Cs2AgAsBr6 (P4/mmm)

This crystal was modelled from Cs2CuBiI6 (P4/mmm; itself made from CsPbI3 by substitution) by replacing I by Br, then replacing Bi by As, then replacing Cu by Ag.

How was it computed?
The geometry is from PBEsol (Quantum ESPRESSO, 50 Ry cutoff) under symmetry constraints. Values from the machine-learned potential PET-MAD-S 1.6 follow a separate relaxation.

Computing times, on virtual CPUs of a shared server
Method | k-points | One run
PBEsol (Quantum ESPRESSO) | 6×6×3 | 2.8 min on 8 CPUs
revTPSS (VASP) | 6×6×3 | not given
PET-MAD-S 1.6 | n/a | under 1 s on 1 CPU
One run is the wall time to compute the 10-atom cell from scratch, at fixed geometry with those k-points, plus any analysis of its bands, orbitals and charges, which differs between methods.

A machine-learned potential finds that this structure, once disturbed, distorts and gains at least 13 meV per atom. The density of states is a broadened average over interpolated bands, and can be 20% or more from the value at the Fermi level itself. The formation energy's elemental references include the Br2 molecule.

Where are the atoms?
The crystal is tetragonal, P4/mmm (No. 123), with a = 5.331 Å, c = 11.146 Å. Its sites are Ag 1a (0, 0, 0); Br 2f (0, 1/2, 0), 2g (0, 0, 0.2646), 2e (0, 1/2, 1/2); Cs 2h (1/2, 1/2, 0.2327); As 1b (0, 0, 1/2).

What does the calculation predict?
Property | Method and value
Formation energy (eV/atom) | PBEsol gives −1.128, PET-MAD-S 1.6 gives −1.245
Volume per atom (Å³) | PBEsol gives 31.68, PET-MAD-S 1.6 gives 33.06
Bulk modulus (GPa) | PET-MAD-S 1.6 gives 24
Density of states at E_F (states/eV per atom) | PBEsol gives 0.13

It has no band gap in PBEsol, and the states at the Fermi level are mainly As p and Br p.

What is known of its stability?
At 0 K, PET-MAD-S 1.6 finds it unstable, with imaginary vibration at the zone centre (down to 79i cm⁻¹).